Crystal record: Au3AsS4 (I-42m)

This crystal was built from Ag3AsS4 (I-42m) by replacing Ag by Au.

How was it computed?
Structure relaxed by r2SCAN in the program VASP. Also run on that structure: LDA (GPAW). Relaxed separately: PBEsol (Quantum ESPRESSO) and the machine-learned potential PET-OMAD-S.

Computing times, on virtual CPUs of a shared Intel Xeon server
Method | k-points | One run
r2SCAN (VASP) | 10×10×10 | not given
r2SCAN (GPAW) | 10×10×10 | 7.4 min on 8 CPUs
PBEsol (Quantum ESPRESSO) | 10×10×10 | not given
LDA (GPAW) | 10×10×10 | 4.9 min on 4 CPUs
LAK (VASP) | 10×10×10 | not given
TASK (VASP) | 10×10×10 | not given
HSE06 (VASP) | 5×5×5 | not given
PET-OMAD-S | n/a | under 1 s on 1 CPU
One run is the wall time to compute the 8-atom cell from scratch, at fixed geometry with those k-points, plus any analysis of its bands, orbitals and charges, which differs between methods.

A machine-learned potential finds that this structure, once disturbed, distorts and gains at least 74 meV per atom. The formation energy's elemental references include the S8 molecule. The density of states is a broadened average over interpolated bands, and can be 20% or more from the value at the Fermi level itself.

Where are the atoms?
Tetragonal, I-42m (No. 121), with a = 5.607 Å, c = 11.241 Å
S 8i (0.269, 0.269, 0.1173)
As 2b (0, 0, 1/2)
Au 2a (0, 0, 0), 4d (0, 1/2, 1/4)

What is known of its stability?
At 0 K, PET-OMAD-S finds it unstable, with imaginary vibration at the zone centre (down to 31i cm⁻¹). In r2SCAN it is unstable against its elements.

What does the calculation predict?
Method | Formation energy (eV/atom) | Volume per atom (Å³) | Density of states at E_F (states/eV per atom)
r2SCAN | 0.095 | 22.09 | 0.10
PBEsol | 0.103 | 21.72 | 0.37
PET-OMAD-S | 0.119 | 21.64 | n/a
LDA | n/a | n/a | 0.20

It has no band gap in r2SCAN, and the states at the Fermi level are mainly Au d and S p.